Relaxed structures: Zr4MoC5

In Zr4MoC5, one Zr atom in 12 (site 1 of 2) was replaced by Ta or W. All runs used one cell of 30 atoms, in which the atoms and the lattice relaxed.

Ta substituting for Zr (site 1 of 2) in Zr4MoC5 (R-3m), 1 in 12, relaxed in PBE (VASP):
30
Lattice="4.9063 -2.8327 -0.0002 -0.0002 5.6649 0.0001 -1.6358 0.9444 13.3276" pbc="T T T"
C 0.001 -0.001 0.013
C 3.27 -0.001 0.024
C 1.635 2.833 0.024
Zr 3.265 -1.885 1.371
Zr 1.642 0.948 1.371
Zr 0 3.77 1.371
C 1.586 -0.916 2.789
C 0 1.831 2.788
C 3.321 1.917 2.788
Ta 0.001 0 3.999
Zr 3.271 -0.001 4.141
Zr 1.636 2.833 4.142
C 3.318 -1.915 5.434
C 1.589 0.917 5.433
C 0 3.831 5.433
Mo 1.532 -0.884 6.648
Mo 0.001 1.771 6.648
Mo 3.373 1.945 6.648
C 3.27 0 7.814
C 1.635 2.833 7.814
C 0 0 7.884
Zr 3.268 -1.887 9.224
Zr 1.636 0.946 9.228
Zr -0.001 3.775 9.228
C 1.635 -0.944 10.587
C 0 1.889 10.587
C 3.27 1.888 10.587
Zr -0.004 0.002 11.972
Zr 3.27 -0.004 11.966
Zr 1.638 2.835 11.966

W substituting for Zr (site 1 of 2) in Zr4MoC5 (R-3m), 1 in 12, relaxed in PBE (VASP):
30
Lattice="4.9025 -2.8305 0.0008 0.0003 5.6614 -0.0004 -1.6325 0.9425 13.2999" pbc="T T T"
C 0.001 0 0.021
C 3.268 0 0.031
C 1.634 2.832 0.031
Zr 3.257 -1.88 1.374
Zr 1.646 0.951 1.374
Zr 0 3.76 1.374
C 1.559 -0.9 2.802
C 0 1.8 2.801
C 3.344 1.931 2.801
W -0.001 0 3.91
Zr 3.268 0 4.159
Zr 1.634 2.831 4.159
C 3.319 -1.916 5.409
C 1.585 0.915 5.41
C 0 3.831 5.41
Mo 1.502 -0.867 6.62
Mo 0 1.73 6.618
Mo 3.405 1.966 6.618
C 3.27 -0.001 7.796
C 1.636 2.83 7.795
C 0.002 -0.001 7.876
Zr 3.266 -1.885 9.204
Zr 1.64 0.945 9.206
Zr 0.002 3.768 9.206
C 1.636 -0.944 10.566
C 0.002 1.887 10.566
C 3.269 1.885 10.566
Zr 3.27 -0.008 11.949
Zr 1.642 2.833 11.949
Zr -0.005 0.003 11.953
